Relaxed structures: CsKH2I4

In CsKH2I4, every K atom was replaced by Na, Rb or Ag. Each began in the structure of CsKH2I4, and the atoms and the lattice relaxed within its symmetry.

CsKH2I4 (I422), relaxed in MS0 (VASP):
{"group": "I422", "cell": {"a": 8.283, "c": 9.408}, "sites": [["Cs", "2a", 0, 0, 0], ["H", "4d", 0, 0.5, 0.25], ["I", "8j", 0.1634, 0.3366, 0.75], ["K", "2b", 0, 0, 0.5]]}

CsKH2I4 (I422), relaxed in r2SCAN+D4 (VASP):
{"group": "I422", "cell": {"a": 8.218, "c": 9.125}, "sites": [["Cs", "2a", 0, 0, 0], ["H", "4d", 0, 0.5, 0.25], ["I", "8j", 0.1644, 0.3356, 0.75], ["K", "2b", 0, 0, 0.5]]}

CsNaH2I4 (I422), unstable to distortion according to a learned potential, relaxed in PBEsol (our DFT code):
{"group": "I422", "cell": {"a": 7.993, "c": 8.933}, "sites": [["Cs", "2a", 0, 0, 0], ["H", "4d", 0, 0.5, 0.25], ["I", "8j", 0.1692, 0.3308, 0.75], ["Na", "2b", 0, 0, 0.5]]}

CsNaH2I4 (I422), unstable to distortion according to a learned potential, relaxed in LDA (GPAW):
{"group": "I422", "cell": {"a": 7.86, "c": 8.596}, "sites": [["Cs", "2a", 0, 0, 0], ["H", "4d", 0, 0.5, 0.25], ["I", "8j", 0.1717, 0.3283, 0.75], ["Na", "2b", 0, 0, 0.5]]}

CsNaH2I4 (I422), unstable to distortion according to a learned potential, relaxed in MS0 (VASP):
{"group": "I422", "cell": {"a": 8.191, "c": 9.128}, "sites": [["Cs", "2a", 0, 0, 0], ["H", "4d", 0, 0.5, 0.25], ["I", "8j", 0.1652, 0.3348, 0.75], ["Na", "2b", 0, 0, 0.5]]}

CsNaH2I4 (I422), unstable to distortion according to a learned potential, relaxed in TPSSh (VASP):
{"group": "I422", "cell": {"a": 8.21, "c": 9.286}, "sites": [["Cs", "2a", 0, 0, 0], ["H", "4d", 0, 0.5, 0.25], ["I", "8j", 0.1652, 0.3348, 0.75], ["Na", "2b", 0, 0, 0.5]]}

CsNaH2I4 (I422), unstable to distortion according to a learned potential, relaxed in HSE06 (VASP):
{"group": "I422", "cell": {"a": 8.184, "c": 9.177}, "sites": [["Cs", "2a", 0, 0, 0], ["H", "4d", 0, 0.5, 0.25], ["I", "8j", 0.1647, 0.3353, 0.75], ["Na", "2b", 0, 0, 0.5]]}

CsRbH2I4 (I422), relaxed in PBEsol (our DFT code):
{"group": "I422", "cell": {"a": 8.109, "c": 9.434}, "sites": [["Cs", "2a", 0, 0, 0], ["H", "4d", 0, 0.5, 0.25], ["I", "8j", 0.1669, 0.3331, 0.75], ["Rb", "2b", 0, 0, 0.5]]}

CsRbH2I4 (I422), relaxed in LDA (GPAW):
{"group": "I422", "cell": {"a": 7.948, "c": 9.041}, "sites": [["Cs", "2a", 0, 0, 0], ["H", "4d", 0, 0.5, 0.25], ["I", "8j", 0.1699, 0.3301, 0.75], ["Rb", "2b", 0, 0, 0.5]]}

CsRbH2I4 (I422), relaxed in MS0 (VASP):
{"group": "I422", "cell": {"a": 8.342, "c": 9.597}, "sites": [["Cs", "2a", 0, 0, 0], ["H", "4d", 0, 0.5, 0.25], ["I", "8j", 0.1623, 0.3377, 0.75], ["Rb", "2b", 0, 0, 0.5]]}

CsRbH2I4 (I422), relaxed in r2SCAN+D4 (VASP):
{"group": "I422", "cell": {"a": 8.273, "c": 9.299}, "sites": [["Cs", "2a", 0, 0, 0], ["H", "4d", 0, 0.5, 0.25], ["I", "8j", 0.1634, 0.3366, 0.75], ["Rb", "2b", 0, 0, 0.5]]}

CsRbH2I4 (I422), relaxed in TPSSh (VASP):
{"group": "I422", "cell": {"a": 8.395, "c": 9.824}, "sites": [["Cs", "2a", 0, 0, 0], ["H", "4d", 0, 0.5, 0.25], ["I", "8j", 0.1617, 0.3383, 0.75], ["Rb", "2b", 0, 0, 0.5]]}

CsRbH2I4 (I422), relaxed in HSE06 (VASP):
{"group": "I422", "cell": {"a": 8.333, "c": 9.662}, "sites": [["Cs", "2a", 0, 0, 0], ["H", "4d", 0, 0.5, 0.25], ["I", "8j", 0.1618, 0.3382, 0.75], ["Rb", "2b", 0, 0, 0.5]]}

CsAgH2I4 (I422), unstable to distortion according to a learned potential, relaxed in PBEsol (our DFT code):
{"group": "I422", "cell": {"a": 7.879, "c": 8.266}, "sites": [["Ag", "2b", 0, 0, 0.5], ["Cs", "2a", 0, 0, 0], ["H", "4d", 0, 0.5, 0.25], ["I", "8j", 0.1714, 0.3286, 0.75]]}

CsAgH2I4 (I422), unstable to distortion according to a learned potential, relaxed in LDA (GPAW):
{"group": "I422", "cell": {"a": 7.766, "c": 7.978}, "sites": [["Ag", "2b", 0, 0, 0.5], ["Cs", "2a", 0, 0, 0], ["H", "4d", 0, 0.5, 0.25], ["I", "8j", 0.1735, 0.3265, 0.75]]}

CsAgH2I4 (I422), unstable to distortion according to a learned potential, relaxed in MS0 (VASP):
{"group": "I422", "cell": {"a": 8.114, "c": 8.657}, "sites": [["Ag", "2b", 0, 0, 0.5], ["Cs", "2a", 0, 0, 0], ["H", "4d", 0, 0.5, 0.25], ["I", "8j", 0.1666, 0.3334, 0.75]]}

CsAgH2I4 (I422), unstable to distortion according to a learned potential, relaxed in r2SCAN+D4 (VASP):
{"group": "I422", "cell": {"a": 8.042, "c": 8.303}, "sites": [["Ag", "2b", 0, 0, 0.5], ["Cs", "2a", 0, 0, 0], ["H", "4d", 0, 0.5, 0.25], ["I", "8j", 0.1677, 0.3323, 0.75]]}

CsAgH2I4 (I422), unstable to distortion according to a learned potential, relaxed in TPSSh (VASP):
{"group": "I422", "cell": {"a": 8.079, "c": 8.69}, "sites": [["Ag", "2b", 0, 0, 0.5], ["Cs", "2a", 0, 0, 0], ["H", "4d", 0, 0.5, 0.25], ["I", "8j", 0.1678, 0.3322, 0.75]]}

CsAgH2I4 (I422), unstable to distortion according to a learned potential, relaxed in HSE06 (VASP):
{"group": "I422", "cell": {"a": 8.079, "c": 8.709}, "sites": [["Ag", "2b", 0, 0, 0.5], ["Cs", "2a", 0, 0, 0], ["H", "4d", 0, 0.5, 0.25], ["I", "8j", 0.1667, 0.3333, 0.75]]}

CsAgH2I4 (I422), held on the lattice of CsKH2I4, relaxed in r2SCAN (our DFT code):
{"group": "I422", "cell": {"a": 8.251, "c": 9.28}, "sites": [["Ag", "2b", 0, 0, 0.5], ["Cs", "2a", 0, 0, 0], ["H", "4d", 0, 0.5, 0.25], ["I", "8j", 0.1649, 0.3351, 0.75]]}

CsAgH2I4 (I422), held on the lattice of CsKH2I4, relaxed in PBEsol (our DFT code):
{"group": "I422", "cell": {"a": 8.064, "c": 9.254}, "sites": [["Ag", "2b", 0, 0, 0.5], ["Cs", "2a", 0, 0, 0], ["H", "4d", 0, 0.5, 0.25], ["I", "8j", 0.1688, 0.3312, 0.75]]}

CsAgH2I4 (I422), held on the lattice of CsKH2I4, relaxed in LDA (GPAW):
{"group": "I422", "cell": {"a": 7.904, "c": 8.841}, "sites": [["Ag", "2b", 0, 0, 0.5], ["Cs", "2a", 0, 0, 0], ["H", "4d", 0, 0.5, 0.25], ["I", "8j", 0.172, 0.328, 0.75]]}

CsAgH2I4 (I422), held on the lattice of CsKH2I4, relaxed in MS0 (VASP):
{"group": "I422", "cell": {"a": 8.284, "c": 9.408}, "sites": [["Ag", "2b", 0, 0, 0.5], ["Cs", "2a", 0, 0, 0], ["H", "4d", 0, 0.5, 0.25], ["I", "8j", 0.1642, 0.3358, 0.75]]}

CsAgH2I4 (I422), held on the lattice of CsKH2I4, relaxed in r2SCAN+D4 (VASP):
{"group": "I422", "cell": {"a": 8.219, "c": 9.125}, "sites": [["Ag", "2b", 0, 0, 0.5], ["Cs", "2a", 0, 0, 0], ["H", "4d", 0, 0.5, 0.25], ["I", "8j", 0.1653, 0.3347, 0.75]]}

CsAgH2I4 (I422), held on the lattice of CsKH2I4, relaxed in TPSSh (VASP):
{"group": "I422", "cell": {"a": 8.328, "c": 9.638}, "sites": [["Ag", "2b", 0, 0, 0.5], ["Cs", "2a", 0, 0, 0], ["H", "4d", 0, 0.5, 0.25], ["I", "8j", 0.1637, 0.3363, 0.75]]}

CsAgH2I4 (I422), held on the lattice of CsKH2I4, relaxed in HSE06 (VASP):
{"group": "I422", "cell": {"a": 8.275, "c": 9.484}, "sites": [["Ag", "2b", 0, 0, 0.5], ["Cs", "2a", 0, 0, 0], ["H", "4d", 0, 0.5, 0.25], ["I", "8j", 0.1636, 0.3364, 0.75]]}
